Relaxed structures: SiGe

The amount of As in SiGe was varied, by putting it in place of one Ge atom in cells of 54, 32 and 16 atoms. In each cell the atoms and the lattice relaxed.

As substituting for Ge in SiGe (F-43m), 3.7% As, relaxed in PBE (GPAW):
{"group": "F-43m", "cell": {"a": 16.85}, "sites": [["As", "4a", 0, 0, 0], ["Ge", "16e", 0.1666, 0.1666, 0.3334], ["Ge", "16e", 0.1667, 0.1667, 0.6667], ["Ge", "24f", 0, 0, 0.3335], ["Ge", "48h", 0.0007, 0.1669, 0.8331], ["Si", "4d", 0.25, 0.25, 0.75], ["Si", "16e", 0.0834, 0.0834, 0.4166], ["Si", "16e", 0.0848, 0.0848, 0.0848], ["Si", "24g", 0.0838, 0.25, 0.25], ["Si", "48h", 0.0833, 0.0833, 0.7497]]}

As substituting for Ge in SiGe (F-43m), 6.25% As, relaxed in PBE (GPAW):
{"group": "I-43m", "cell": {"a": 11.23}, "sites": [["As", "2a", 0, 0, 0], ["Ge", "6b", 0, 0, 0.5], ["Ge", "24g", 0.0014, 0.2501, 0.2501], ["Si", "8c", 0.1267, 0.1267, 0.8733], ["Si", "24g", 0.1246, 0.3748, 0.6252]]}

As substituting for Ge in SiGe (F-43m), 12.5% As, spin-polarized, relaxed in PBE (GPAW):
{"group": "F-43m", "cell": {"a": 11.239}, "sites": [["As", "4a", 0, 0, 0], ["Ge", "4b", 0, 0, 0.5], ["Ge", "24g", 0.0018, 0.25, 0.75], ["Si", "16e", 0.1246, 0.1246, 0.6246], ["Si", "16e", 0.1273, 0.1273, 0.1273]]}
